Relaxed structures: PdCuP2O7

In PdCuP2O7, one O atom in 21 (site 3 of 4) was replaced by N or F. All runs used one cell of 33 atoms, in which the atoms and the lattice relaxed.

PdCuP2O7 (C2), spin-polarized, not the ground state, relaxed in PBEsol:
{"group": "C2", "cell": {"a": 7.781, "b": 8.197, "c": 5.029, "beta": 117.74}, "sites": [["Cu", "2a", 0, 0.0119, 0], ["O", "2b", 0, 0.616, 0.5], ["O", "4c", 0.1176, 0.8615, 0.3124], ["O", "4c", 0.1472, 0.196, 0.2587], ["O", "4c", 0.1891, 0.5654, 0.2241], ["P", "4c", 0.1654, 0.6903, 0.429], ["Pd", "2a", 0, 0.3901, 0]]}

F substituting for O (site 3 of 4) in PdCuP2O7 (C2), 1 in 21, spin-polarized, not the ground state, relaxed in PBEsol:
33
Lattice="-5.7497 -0.1539 -3.8016 -0.3489 -8.1654 0.1975 -6.3613 -4.4648 5.5843" pbc="T T T"
O -4.887 -6.672 -2.793
O -5.001 -3.62 -2.626
F -6.216 -1.496 -2.198
P -5.813 -2.864 -1.621
O -2.846 -7.089 -1.324
P -4.422 -6.753 -1.295
O -7.196 -3.576 -1.317
P -8.564 -2.872 -0.728
O -5.048 -7.981 -0.646
O -4.707 -5.436 -0.626
O -5.078 -2.628 -0.299
O -8.541 -9.703 0.018
O -8.843 -6.941 0.183
O -9.163 -3.907 0.228
Pd -4.429 -9.241 0.747
Cu -4.441 -4.235 0.81
Cu -11.093 -4.337 1.17
Pd -8.236 -5.319 1.276
Cu -8.383 -8.415 1.412
O -3.348 -7.845 1.667
Pd -12.071 -9.532 1.797
O -3.758 -2.623 1.845
O -4.254 -5.489 2.199
O -7.232 -3.868 2.16
O -7.634 -6.844 2.455
P -3.965 -6.882 2.675
O -8.495 -9.645 2.815
O -5.329 -7.61 3.146
P -8.014 -10.96 3.36
P -6.685 -6.933 3.707
O -6.807 -10.822 4.327
O -6.383 -5.603 4.322
O -7.31 -7.968 4.638
